Relaxed structures from a DFT study of W on Mg's site in MgF2 (P42/mnm)

They can include metastable forms and reference structures, such as a clean host or a free molecule. Learned potentials proposed many of the starting structures, and made any amorphous part.

A periodic cell (F128Mg63W, charge +3, atomic moments summing to 1 μB), relaxed in r2SCAN:
192
Lattice="-9.2388 -9.2388 0 9.2388 -9.2388 0 0 -9.2388 12.1788" pbc="T T T"
F 6.049 -12.425 0
F 3.22 -10.628 -0.001
F -6.66 -10.259 0.029
Mg -4.601 -9.099 0
F 6.076 -7.857 -0.001
F -1.459 -5.999 -0.001
F 3.227 -5.993 -0.001
Mg -0.149 -4.628 -0.001
F -1.245 -1.434 0.015
F -0.614 -17.863 1.224
F -5.551 -12.922 1.439
Mg -2.378 -16.099 1.509
F 0.893 -14.805 1.488
F -3.734 -14.741 1.534
F -0.953 -12.974 1.516
F 3.703 -12.949 1.516
Mg -2.335 -11.533 1.51
Mg 2.294 -11.533 1.508
F -3.864 -10.185 1.465
F 0.897 -10.13 1.5
F 5.555 -10.128 1.491
F -5.582 -8.318 1.536
F -0.938 -8.3 1.498
F 3.73 -8.281 1.517
Mg -2.329 -6.908 1.536
Mg 2.292 -6.895 1.51
F -3.736 -5.507 1.525
F 0.945 -5.366 1.457
F -0.929 -3.651 1.538
Mg 2.355 -16.079 1.603
Mg 6.826 -11.593 1.607
Mg -6.841 -11.617 1.738
F -8.291 -10.248 1.829
F -3.129 -17.125 2.993
F 1.35 -17.079 3.021
F -1.348 -15.354 2.994
Mg -0.009 -13.858 3.033
F 1.392 -12.47 3.007
F -3.272 -12.427 3.016
F -1.447 -10.608 3.008
F 3.232 -10.632 3.007
F 7.819 -10.586 3.029
Mg -0.02 -9.215 3.002
Mg 4.615 -9.226 3.035
F -3.243 -7.825 3.027
F 1.368 -7.784 3.008
F -1.412 -5.991 3.026
F 3.191 -5.96 3.015
F 3.209 -15.243 3.102
Mg -4.631 -13.842 3.068
Mg 4.598 -13.843 3.07
F -7.837 -12.466 3.12
F 5.993 -12.451 3.106
F -6.016 -10.623 3.127
Mg -4.614 -9.217 3.081
Mg -0.018 -4.619 3.076
Mg -0.047 -18.44 3.251
F -3.711 -14.762 4.537
F -0.948 -12.961 4.526
Mg -2.325 -11.535 4.543
Mg 2.301 -11.539 4.513
F 0.902 -10.138 4.495
F -0.931 -8.306 4.517
F 3.72 -8.286 4.528
Mg 2.298 -6.907 4.541
F 0.9 -19.384 4.644
F 3.676 -17.56 4.573
Mg 2.29 -16.157 4.618
Mg -2.329 -16.149 4.585
F 0.883 -14.78 4.552
F 5.517 -14.76 4.567
F -5.541 -12.93 4.567
F 3.693 -12.938 4.575
F 8.323 -12.91 4.569
Mg 6.911 -11.53 4.62
F -3.72 -10.128 4.58
F 5.538 -10.12 4.554
Mg -2.325 -6.912 4.564
F 0.891 -5.513 4.577
F -0.938 -17.544 4.665
Mg -6.934 -11.543 4.683
F 1.374 -12.449 6.027
F 3.211 -10.615 6.027
Mg -0.006 -9.229 5.985
Mg -0.025 -23.081 6.107
F 1.375 -21.686 6.148
F -1.402 -19.868 6.12
F 3.211 -19.852 6.149
Mg 4.606 -18.452 6.109
F -3.245 -17.052 6.092
F 1.387 -17.077 6.12
F 5.995 -17.053 6.084
F -6.026 -15.243 6.061
F -1.422 -15.235 6.092
F 3.208 -15.246 6.114
F 7.815 -15.232 6.083
Mg -4.622 -13.851 6.088
Mg 4.612 -13.855 6.088
Mg -0.024 -13.844 6.068
F 6.003 -12.451 6.115
F -3.231 -12.447 6.062
F -1.398 -10.627 6.057
Mg 4.604 -9.213 6.068
F 1.391 -7.835 6.054
Mg -0.009 -18.471 6.19
Mg 2.304 -11.544 7.494
F 0.905 -10.14 7.53
F -0.936 -8.303 7.511
F -0.949 -22.2 7.65
Mg -2.328 -20.776 7.634
F -3.719 -19.367 7.596
F -5.564 -17.562 7.605
F 3.719 -17.528 7.649
Mg -6.945 -16.152 7.556
Mg -2.325 -16.151 7.612
Mg 2.295 -16.149 7.634
Mg 6.911 -16.148 7.59
F -8.354 -14.776 7.62
F -3.717 -14.757 7.609
F 0.891 -14.751 7.6
F 5.525 -14.764 7.64
F -5.543 -12.936 7.601
F -0.919 -12.914 7.603
F 3.69 -12.936 7.611
Mg -2.323 -11.529 7.559
F -3.698 -10.119 7.624
Mg 2.301 -20.778 7.664
F 0.903 -19.377 7.68
F -0.932 -17.546 7.659
Mg -0.04 -9.196 8.924
Mg -0.007 -23.098 9.142
Mg -4.614 -18.46 9.097
Mg 4.615 -18.466 9.143
F -7.893 -17.062 9.143
F -3.246 -17.065 9.15
F -6.025 -15.241 9.074
F -1.411 -15.233 9.15
Mg -0.022 -13.856 9.099
Mg -4.638 -13.84 9.106
Mg 4.604 -13.843 9.109
F 1.389 -12.455 9.06
F -3.243 -12.447 9.071
F 3.235 -10.64 9.05
F -3.274 -21.668 9.16
F 1.393 -21.71 9.169
F 3.232 -19.87 9.169
F -1.448 -19.848 9.167
Mg -0.021 -18.455 9.174
F 6.108 -17.124 9.181
F 1.365 -17.023 9.168
F 7.889 -15.351 9.183
F 3.188 -15.201 9.161
F -1.403 -10.591 9.155
F 1.01 -10.186 10.344
Mg 2.391 -11.619 10.444
F -5.586 -17.564 10.641
Mg -6.884 -16.081 10.568
Mg -2.329 -16.148 10.64
F 5.504 -14.742 10.642
F -0.937 -12.896 10.64
Mg -2.411 -11.593 10.573
F 0.895 -24.041 10.687
F -0.952 -22.213 10.66
F 3.705 -22.186 10.66
Mg -2.335 -20.773 10.666
Mg 2.294 -20.773 10.668
F -3.861 -19.424 10.715
F 0.896 -19.37 10.675
F 5.559 -19.366 10.686
F -0.939 -17.54 10.677
F 3.729 -17.52 10.659
Mg 2.291 -16.133 10.666
Mg 6.859 -16.099 10.666
F -3.732 -14.743 10.651
F 0.944 -14.602 10.716
F 3.684 -12.923 10.738
F 8.607 -17.869 10.947
F -1.378 -24.56 12.177
Mg -0.015 -23.071 12.177
Mg 4.602 -23.085 12.177
F -3.24 -21.705 12.178
F 1.389 -21.699 12.178
F -1.45 -19.849 12.178
Mg -0.017 -18.458 12.177
Mg 4.587 -18.458 12.177
F -7.797 -17.268 12.164
F -3.239 -17.019 12.177
F 1.368 -17.018 12.177
F -6.052 -15.302 12.175
Mg 4.648 -13.884 12.177
F 0.966 -11.801 12.153
W 0.46 -9.72 12.166

A periodic cell (F52Mg25W, charge +4), relaxed in HSE06:
78
Lattice="9.2388 0 -3.0447 0 4.6194 -9.1341 4.6194 9.2388 0" pbc="T T T"
F 8.535 5.229 -10.946
F 10.222 8.233 -10.674
Mg 6.808 7.082 -10.647
F 8.377 10 -10.582
F 10.108 12.894 -10.647
Mg 11.382 11.416 -10.521
F 6.046 6.034 -9.18
F 7.956 7.662 -9.183
F 12.46 12.491 -9.206
Mg 4.677 4.639 -9.125
F 1.409 5.608 -9.12
F 10.599 6.02 -9.119
F 3.138 7.667 -9.126
Mg 4.38 9.117 -9.14
Mg 9.342 9.057 -9.095
F 5.418 11.565 -9.141
F 7.752 12.398 -9.138
W 4.868 13.385 -9.127
F 10.6 10.578 -9.02
Mg 9.207 4.652 -8.88
F 5.577 8.447 -7.751
F 3.667 10.166 -7.658
F 12.973 10.206 -7.728
F 5.506 3.684 -7.596
F 3.667 5.465 -7.624
Mg 6.944 6.961 -7.615
F 8.366 10.002 -7.648
Mg 11.55 11.555 -7.567
F 1.075 3.825 -7.461
F 8.237 5.462 -7.486
Mg 2.415 6.938 -7.466
F 10.23 8.284 -7.545
Mg 7.315 11.513 -7.447
F 10.607 5.949 -6.152
Mg 4.701 9.289 -6.173
F 6.079 10.729 -6.184
Mg 4.667 4.691 -6.063
F 5.988 6.1 -6.129
F 7.888 7.822 -6.106
Mg 9.297 9.184 -6.051
F 7.886 3.095 -6
F 3.309 3.272 -5.984
Mg 9.21 4.55 -6.001
F 3.296 7.866 -6.047
F 10.704 10.598 -6.016
F 5.594 8.38 -4.651
F 3.74 5.599 -4.558
Mg 11.362 6.796 -4.643
Mg 6.955 6.925 -4.626
F 8.36 10.167 -4.583
Mg 2.337 2.313 -4.544
Mg 6.799 2.411 -4.524
F 10.185 3.629 -4.516
F 0.898 3.659 -4.496
F 5.574 3.854 -4.511
F 8.33 5.473 -4.489
Mg 2.357 6.931 -4.534
F 10.225 8.337 -4.513
F 13.14 9.844 -4.255
Mg 4.597 9.265 -3.288
F 3.293 3.246 -3.056
F 7.923 7.86 -3.145
Mg 9.263 9.28 -3.055
F 1.367 1.396 -3.028
F 6.04 1.421 -2.991
F 7.884 3.109 -3.018
Mg 9.271 4.518 -3.022
Mg 4.612 4.747 -3.037
F 10.63 6.001 -3.008
F 6.04 6.143 -2.965
F 12.477 7.874 -3.014
F 3.278 7.846 -2.933
Mg 7.284 6.875 -1.687
F 5.702 8.467 -1.655
Mg 2.392 2.337 -1.64
F 3.671 0.857 -1.507
F 5.533 3.902 -1.458
F 3.634 5.557 -1.469

A periodic cell (F52Mg25W, charge +3, net moment 1 μB), relaxed in HSE06:
78
Lattice="9.2388 0 -3.0447 0 4.6194 -9.1341 4.6194 9.2388 0" pbc="T T T"
F 8.367 5.481 -10.709
F 10.199 8.263 -10.671
F 10.165 12.929 -10.669
Mg 6.793 7.048 -10.642
F 8.393 10.056 -10.621
Mg 11.404 11.423 -10.531
F 6.038 6.016 -9.164
F 10.627 5.996 -9.201
F 7.864 7.755 -9.164
Mg 4.599 9.287 -9.151
F 7.801 12.486 -9.155
F 12.455 12.485 -9.191
W 0.003 4.619 -9.131
Mg 4.65 4.622 -9.14
F 1.311 5.923 -9.138
F 3.202 7.829 -9.149
Mg 9.28 9.116 -9.101
F 5.992 10.732 -9.147
F 10.613 10.577 -9.035
Mg 9.239 4.615 -8.921
F 0.878 3.751 -7.668
F 3.675 5.542 -7.661
F 5.523 8.359 -7.673
F 12.975 10.212 -7.68
F 5.518 3.708 -7.612
Mg 6.917 6.937 -7.595
F 10.168 8.271 -7.572
F 8.371 10.057 -7.619
F 3.687 10.2 -7.648
Mg 7.084 11.441 -7.627
Mg 11.533 11.56 -7.575
F 8.284 5.495 -7.537
Mg 2.471 7.046 -7.512
F 10.607 5.95 -6.162
Mg 4.665 9.288 -6.155
F 6.027 10.695 -6.153
F 3.19 3.251 -6.139
Mg 4.599 4.656 -6.114
F 5.998 6.041 -6.096
F 7.866 7.816 -6.082
Mg 9.264 9.201 -6.064
F 7.836 3.162 -6.026
Mg 9.198 4.57 -6.023
F 3.256 7.907 -6.016
F 10.673 10.607 -6.04
Mg 11.392 6.811 -4.666
Mg 2.33 2.298 -4.603
Mg 6.778 2.417 -4.552
F 5.492 3.801 -4.559
F 3.695 5.587 -4.606
Mg 2.312 6.929 -4.567
Mg 6.946 6.92 -4.583
F 5.579 8.362 -4.642
F 8.345 10.15 -4.566
F 0.887 3.645 -4.499
F 10.176 3.657 -4.53
F 8.34 5.498 -4.505
F 10.188 8.316 -4.517
F 12.985 10.106 -4.511
Mg 4.624 9.242 -3.259
F 3.25 3.281 -3.143
Mg 4.583 4.741 -3.077
F 1.408 1.372 -2.987
F 6.062 1.371 -3.023
F 7.871 3.125 -3.032
Mg 9.264 4.571 -3.027
F 10.661 6.029 -3.029
F 5.998 6.102 -3.014
F 7.824 7.841 -3.014
F 3.236 7.861 -2.977
F 12.552 7.934 -3.039
Mg 9.213 9.236 -3.039
Mg 2.459 2.434 -1.647
F 5.47 3.801 -1.558
F 3.698 0.928 -1.509
F 3.664 5.594 -1.507
Mg 7.07 6.809 -1.536
F 5.496 8.376 -1.47

A periodic cell (F52Mg25W, charge +2, net moment 2 μB), relaxed in HSE06:
78
Lattice="9.2388 0 -3.0447 0 4.6194 -9.1341 4.6194 9.2388 0" pbc="T T T"
F 8.368 5.486 -10.659
F 10.181 8.288 -10.663
F 10.153 12.932 -10.663
Mg 6.838 7.01 -10.647
F 8.363 10.085 -10.633
Mg 11.458 11.467 -10.582
F 6.04 6.013 -9.156
F 10.633 6.008 -9.17
F 7.859 7.781 -9.155
F 12.448 12.478 -9.165
Mg 4.638 4.622 -9.136
F 1.384 5.988 -9.138
F 3.216 7.836 -9.142
Mg 9.267 9.162 -9.112
Mg 4.608 9.272 -9.148
F 10.619 10.604 -9.082
F 5.991 10.716 -9.142
F 7.796 12.489 -9.148
Mg 9.251 4.604 -8.966
F 5.533 8.351 -7.658
F 12.959 10.191 -7.674
F 0.891 3.732 -7.575
F 5.516 3.707 -7.613
F 3.698 5.54 -7.638
F 8.307 5.509 -7.559
Mg 6.923 6.933 -7.6
F 10.162 8.295 -7.589
F 8.351 10.098 -7.622
F 3.696 10.177 -7.636
Mg 7.023 11.486 -7.612
Mg 11.532 11.559 -7.596
Mg 2.415 7.002 -7.549
F 3.207 3.237 -6.112
F 7.833 3.19 -6.058
Mg 4.61 4.641 -6.101
F 6.009 6.031 -6.093
F 10.618 5.981 -6.129
F 7.854 7.826 -6.085
Mg 9.253 9.216 -6.077
Mg 4.65 9.266 -6.141
F 10.656 10.621 -6.066
F 6.03 10.668 -6.12
Mg 9.213 4.591 -6.037
F 3.245 7.876 -6.049
Mg 2.331 2.299 -4.582
Mg 6.84 2.372 -4.566
F 5.512 3.76 -4.557
F 3.701 5.563 -4.59
Mg 2.312 6.929 -4.567
Mg 6.94 6.924 -4.578
Mg 11.449 6.856 -4.628
F 5.556 8.348 -4.619
F 12.972 10.126 -4.603
F 8.347 10.15 -4.565
F 0.904 3.666 -4.503
F 10.167 3.68 -4.542
F 8.33 5.506 -4.521
F 10.165 8.317 -4.54
Mg 4.612 9.253 -3.212
F 3.245 3.254 -3.097
Mg 4.596 4.695 -3.066
F 1.415 1.379 -3.013
F 6.067 1.368 -3.03
F 7.872 3.141 -3.035
Mg 9.255 4.586 -3.03
F 10.647 6.021 -3.036
F 6.003 6.076 -3.023
F 3.23 7.849 -3.009
F 7.822 7.845 -3.022
F 12.481 7.87 -3.041
Mg 9.225 9.236 -3.042
Mg 2.406 2.391 -1.597
F 3.711 0.925 -1.516
F 5.499 3.773 -1.545
F 3.682 5.569 -1.515
Mg 7.024 6.848 -1.531
F 5.492 8.371 -1.517
W 4.62 9.234 0

A periodic cell (F52Mg25W, charge +1, net moment 3 μB), relaxed in HSE06:
78
Lattice="9.2388 0 -3.0447 0 4.6194 -9.1341 4.6194 9.2388 0" pbc="T T T"
F 10.171 8.313 -10.653
F 10.147 12.938 -10.652
F 8.332 5.528 -10.577
Mg 6.886 6.972 -10.643
F 8.346 10.114 -10.641
Mg 11.494 11.499 -10.616
Mg 4.63 4.628 -9.134
F 6.024 6.028 -9.136
F 10.646 6.019 -9.147
F 1.459 6.059 -9.137
F 7.847 7.821 -9.136
F 3.241 7.856 -9.137
Mg 9.257 9.199 -9.12
Mg 4.626 9.268 -9.144
F 10.629 10.621 -9.106
F 6.007 10.696 -9.137
F 7.813 12.485 -9.139
F 12.454 12.466 -9.145
Mg 9.245 4.62 -9.015
F 12.96 10.173 -7.653
F 5.524 3.711 -7.614
F 3.713 5.541 -7.619
F 8.32 5.525 -7.567
Mg 6.928 6.938 -7.602
Mg 2.38 6.981 -7.577
F 10.161 8.314 -7.599
F 5.542 8.353 -7.637
F 8.347 10.125 -7.616
F 3.709 10.167 -7.624
Mg 6.992 11.515 -7.606
Mg 11.542 11.557 -7.606
F 0.919 3.712 -7.532
F 3.227 3.227 -6.096
F 7.835 3.211 -6.077
Mg 4.622 4.634 -6.095
Mg 9.231 4.604 -6.054
F 6.021 6.028 -6.091
F 10.632 6 -6.11
F 7.853 7.835 -6.087
F 3.242 7.863 -6.067
Mg 9.252 9.229 -6.083
Mg 4.643 9.258 -6.123
F 10.647 10.636 -6.082
F 6.039 10.652 -6.1
Mg 2.332 2.306 -4.571
Mg 6.882 2.348 -4.572
F 5.527 3.738 -4.561
F 10.166 3.697 -4.553
F 3.713 5.549 -4.578
Mg 2.318 6.931 -4.566
Mg 6.946 6.926 -4.575
Mg 11.495 6.882 -4.6
F 5.554 8.338 -4.61
F 10.161 8.322 -4.558
F 8.35 10.152 -4.564
F 12.955 10.152 -4.646
F 0.914 3.69 -4.524
F 8.332 5.51 -4.54
Mg 4.63 9.243 -3.161
F 3.245 3.242 -3.071
Mg 4.617 4.664 -3.057
F 1.42 1.397 -3.033
F 6.061 1.378 -3.038
F 7.867 3.167 -3.04
Mg 9.248 4.595 -3.033
F 6.028 6.042 -3.041
F 10.633 6.007 -3.04
F 3.228 7.844 -3.03
F 7.85 7.835 -3.042
F 12.415 7.805 -3.04
Mg 9.244 9.235 -3.044
Mg 2.38 2.364 -1.561
F 5.543 8.335 -1.601
F 3.727 0.925 -1.525
F 5.528 3.749 -1.536
F 3.703 5.55 -1.524
Mg 6.988 6.891 -1.534
W 0.007 0.002 -0.003

A periodic cell (F52Mg25W, net moment 2 μB), relaxed in HSE06:
78
Lattice="9.2388 0 -3.0447 0 4.6194 -9.1341 4.6194 9.2388 0" pbc="T T T"
Mg 6.924 6.925 -10.654
F 10.152 8.326 -10.642
F 8.33 10.142 -10.647
Mg 11.508 11.515 -10.626
F 10.145 12.944 -10.649
F 8.312 5.542 -10.462
W 0.002 4.619 -9.126
Mg 4.617 4.628 -9.132
F 5.999 6.035 -9.125
F 10.652 6.033 -9.119
F 1.482 6.083 -9.133
F 7.822 7.847 -9.125
F 3.239 7.86 -9.136
Mg 9.225 9.227 -9.123
Mg 4.632 9.254 -9.149
F 6.029 10.644 -9.138
F 10.619 10.626 -9.116
F 12.439 12.447 -9.119
F 7.847 12.461 -9.137
Mg 9.238 4.618 -9.029
F 12.947 10.159 -7.666
F 5.525 3.716 -7.616
F 3.713 5.537 -7.603
F 8.319 5.53 -7.555
Mg 6.922 6.932 -7.608
Mg 2.348 6.965 -7.584
F 5.529 8.337 -7.627
F 10.144 8.325 -7.607
F 8.324 10.145 -7.61
F 3.707 10.155 -7.626
Mg 11.535 11.549 -7.603
Mg 6.939 11.557 -7.616
F 0.933 3.701 -7.416
F 3.245 3.209 -6.085
F 7.821 3.225 -6.086
Mg 4.628 4.619 -6.088
Mg 9.229 4.604 -6.054
F 6.021 6.021 -6.088
F 10.63 6.001 -6.101
F 7.842 7.837 -6.091
F 3.233 7.857 -6.078
Mg 9.235 9.239 -6.09
Mg 4.634 9.254 -6.124
F 6.042 10.632 -6.092
F 10.618 10.648 -6.093
F 12.93 10.156 -4.762
Mg 2.328 2.308 -4.576
Mg 6.924 2.3 -4.562
F 5.539 3.712 -4.569
F 10.156 3.702 -4.552
F 3.719 5.532 -4.571
F 8.334 5.52 -4.551
Mg 2.312 6.929 -4.567
Mg 6.941 6.925 -4.571
Mg 11.515 6.893 -4.594
F 5.544 8.327 -4.623
F 10.15 8.321 -4.575
F 8.337 10.141 -4.563
F 0.915 3.698 -4.513
Mg 4.626 9.239 -3.151
F 1.424 1.41 -3.059
F 3.244 3.232 -3.062
Mg 4.638 4.63 -3.056
F 6.041 6.01 -3.053
F 3.211 7.825 -3.059
F 7.864 7.823 -3.053
F 6.016 1.396 -3.042
F 7.834 3.213 -3.04
Mg 9.231 4.604 -3.029
F 10.624 5.997 -3.042
F 12.38 7.775 -3.045
Mg 9.246 9.229 -3.046
F 5.551 8.316 -1.716
Mg 2.355 2.343 -1.553
F 3.718 0.913 -1.529
F 5.533 3.715 -1.531
F 3.711 5.532 -1.536
Mg 6.939 6.933 -1.525

A periodic cell (F52Mg25W, charge -1, net moment 1 μB), relaxed in HSE06:
78
Lattice="9.2388 0 -3.0447 0 4.6194 -9.1341 4.6194 9.2388 0" pbc="T T T"
W 13.856 13.849 -12.162
Mg 6.967 6.947 -10.665
F 8.321 10.145 -10.666
Mg 11.615 11.616 -10.695
F 10.172 12.966 -10.667
F 10.171 8.369 -10.626
F 8.522 5.832 -10.443
F 6.038 6.021 -9.151
F 10.651 10.669 -9.166
F 7.899 12.426 -9.167
Mg 4.629 4.628 -9.136
Mg 9.265 4.643 -9.123
F 10.689 6.075 -9.066
F 3.238 7.855 -9.132
F 7.786 7.929 -9.094
Mg 4.623 9.245 -9.146
Mg 9.237 9.273 -9.133
F 6.057 10.591 -9.106
F 12.477 12.468 -9.093
F 1.513 6.101 -8.967
F 5.549 3.726 -7.624
F 8.318 5.522 -7.585
F 3.779 5.56 -7.582
Mg 6.925 6.93 -7.619
F 5.503 8.312 -7.603
F 10.138 8.35 -7.614
F 12.947 10.149 -7.634
F 3.725 10.168 -7.623
F 8.328 10.172 -7.615
Mg 11.541 11.539 -7.618
Mg 6.95 11.601 -7.627
Mg 2.373 6.986 -7.534
F 1.238 3.929 -7.395
F 7.826 3.184 -6.071
Mg 4.645 4.601 -6.081
Mg 9.211 4.576 -6.086
F 6.042 6.004 -6.082
F 10.602 5.967 -6.137
F 7.817 7.846 -6.098
Mg 9.212 9.249 -6.1
Mg 4.645 9.273 -6.097
F 6.03 10.666 -6.109
F 10.553 10.685 -6.127
F 3.311 3.159 -6.047
F 3.255 7.881 -6.05
F 12.649 9.938 -4.773
Mg 11.477 6.855 -4.651
Mg 2.315 2.306 -4.561
Mg 6.91 2.25 -4.553
F 5.535 3.681 -4.566
F 10.137 3.684 -4.559
F 3.722 5.503 -4.567
F 8.357 5.537 -4.578
Mg 2.311 6.927 -4.568
Mg 6.935 6.92 -4.562
F 5.542 8.329 -4.596
F 10.078 8.288 -4.601
F 8.307 10.121 -4.554
F 0.911 3.697 -4.545
F 12.339 7.747 -3.234
F 1.382 1.38 -3.071
F 7.806 3.256 -3.076
F 6.071 5.928 -3.085
F 3.171 7.777 -3.11
Mg 4.592 9.204 -3.06
F 5.962 1.424 -3.015
F 3.211 3.182 -3.019
Mg 4.624 4.579 -3.049
Mg 9.239 4.606 -3.034
F 10.623 5.995 -3.047
F 7.823 7.827 -3.03
Mg 9.234 9.22 -3.045
F 5.348 8.037 -1.728
F 3.688 5.478 -1.557
F 3.691 0.885 -1.514
Mg 2.261 2.249 -1.488
F 5.537 3.704 -1.517
Mg 6.894 6.904 -1.515

A periodic cell (F52Mg25W, charge -2, net moment 4 μB), relaxed in HSE06:
78
Lattice="9.2388 0 -3.0447 0 4.6194 -9.1341 4.6194 9.2388 0" pbc="T T T"
F 9.21 6.393 -10.854
Mg 7.08 6.795 -10.663
F 8.355 10.112 -10.684
Mg 11.659 11.687 -10.658
F 10.06 12.876 -10.664
F 10.338 8.529 -10.649
F 7.556 4.961 -10.211
W 0.658 5.15 -9.261
Mg 9.172 4.626 -9.18
Mg 4.594 4.686 -9.159
Mg 4.674 9.219 -9.159
Mg 9.3 9.252 -9.161
F 6.063 10.635 -9.176
F 5.833 6.219 -9.057
F 7.891 7.832 -9.121
F 3.303 7.853 -9.148
F 10.625 10.704 -9.144
F 7.889 12.412 -9.129
F 12.635 12.21 -8.994
F 5.589 3.765 -7.661
Mg 2.251 6.871 -7.675
F 3.749 5.518 -7.553
F 8.322 5.546 -7.6
Mg 6.924 6.946 -7.627
F 5.597 8.399 -7.593
F 10.212 8.356 -7.622
F 12.88 10.036 -7.641
F 3.738 10.147 -7.65
F 8.329 10.11 -7.646
Mg 6.935 11.521 -7.613
Mg 11.545 11.52 -7.605
F 5.516 12.775 -7.393
F 3.3 3.169 -6.108
F 7.848 3.242 -6.115
Mg 4.656 4.61 -6.107
Mg 9.273 4.64 -6.123
F 6.051 6.022 -6.089
F 10.661 6.057 -6.098
F 3.257 7.795 -6.127
F 7.871 7.833 -6.106
Mg 4.603 9.248 -6.12
Mg 9.252 9.239 -6.116
F 6.082 10.571 -6.071
F 10.526 10.729 -6.141
F 1.479 5.95 -5.972
F 12.694 10.062 -4.884
Mg 2.339 2.33 -4.595
Mg 6.939 2.321 -4.603
F 0.953 3.739 -4.557
F 5.558 3.715 -4.598
F 10.227 3.803 -4.633
F 3.773 5.495 -4.558
F 8.361 5.543 -4.595
Mg 2.375 6.91 -4.58
Mg 6.96 6.925 -4.586
Mg 11.619 6.932 -4.569
F 5.548 8.301 -4.614
F 10.19 8.337 -4.628
F 8.362 10.13 -4.587
F 1.398 1.398 -3.191
F 6.061 1.414 -3.089
F 3.268 3.198 -3.068
F 7.816 3.298 -3.13
Mg 9.32 4.611 -3.073
F 6.068 6.009 -3.065
F 10.645 6.071 -3.069
F 3.316 7.743 -3.087
F 7.891 7.818 -3.093
F 12.499 7.778 -3.107
Mg 4.629 9.233 -3.104
Mg 9.317 9.22 -3.084
Mg 4.684 4.575 -3.042
F 5.647 8.311 -1.664
F 3.813 0.927 -1.635
F 3.759 5.488 -1.556
Mg 2.321 2.272 -1.512
F 5.633 3.705 -1.548
Mg 7.013 6.902 -1.546

A periodic cell (F52Mg25W, charge -3, net moment 3 μB), relaxed in HSE06:
78
Lattice="9.2388 0 -3.0447 0 4.6194 -9.1341 4.6194 9.2388 0" pbc="T T T"
F 9.015 6.318 -10.711
F 8.372 10.132 -10.695
F 9.965 12.836 -10.684
Mg 7.067 6.75 -10.644
F 10.309 8.486 -10.642
Mg 11.695 11.816 -10.631
F 7.431 4.758 -10.237
Mg 9.171 4.671 -9.257
Mg 4.561 4.702 -9.165
W 0.605 5.185 -9.23
F 3.296 7.857 -9.168
Mg 9.315 9.261 -9.173
F 6.076 10.6 -9.175
F 10.651 10.721 -9.151
F 5.869 6.21 -9.07
F 7.856 7.882 -9.091
Mg 4.644 9.218 -9.149
F 7.893 12.402 -9.122
F 12.718 12.177 -8.931
F 5.623 3.767 -7.684
Mg 2.268 6.802 -7.716
F 8.348 10.117 -7.655
F 8.312 5.558 -7.642
Mg 6.918 6.968 -7.62
F 5.571 8.388 -7.578
F 10.234 8.382 -7.621
F 12.873 10.009 -7.601
F 3.747 10.179 -7.635
Mg 6.941 11.515 -7.63
Mg 11.568 11.508 -7.592
F 3.855 5.553 -7.519
F 5.534 12.744 -7.378
Mg 9.283 4.669 -6.154
F 10.492 10.784 -6.15
F 3.332 3.175 -6.14
F 7.868 3.246 -6.1
Mg 4.707 4.591 -6.104
F 6.094 6.009 -6.081
F 10.652 6.106 -6.118
F 3.264 7.809 -6.136
F 7.876 7.847 -6.106
Mg 4.599 9.267 -6.093
Mg 9.272 9.254 -6.12
F 6.117 10.554 -6.095
F 1.488 5.972 -5.95
F 12.534 9.959 -4.913
F 10.268 3.889 -4.674
Mg 6.983 2.314 -4.578
Mg 2.359 2.375 -4.635
F 5.582 3.705 -4.586
F 0.98 3.789 -4.579
F 3.798 5.48 -4.565
F 8.368 5.56 -4.602
Mg 2.411 6.928 -4.591
Mg 6.955 6.933 -4.577
Mg 11.627 6.942 -4.57
F 5.538 8.287 -4.604
F 10.172 8.334 -4.62
F 8.384 10.151 -4.607
F 6.033 10.626 -3.34
F 6.051 1.418 -3.073
F 3.266 3.194 -3.084
F 7.814 3.321 -3.108
Mg 9.355 4.597 -3.08
F 6.079 5.987 -3.063
F 10.66 6.082 -3.061
F 3.357 7.711 -3.09
F 7.858 7.839 -3.099
F 12.53 7.771 -3.125
Mg 9.288 9.237 -3.087
Mg 4.682 4.554 -3.03
Mg 4.662 9.271 -3.01
F 3.81 0.951 -1.638
F 3.762 5.489 -1.562
F 5.626 8.269 -1.604
Mg 2.185 2.203 -1.518
F 5.629 3.695 -1.534
Mg 7.003 6.906 -1.541
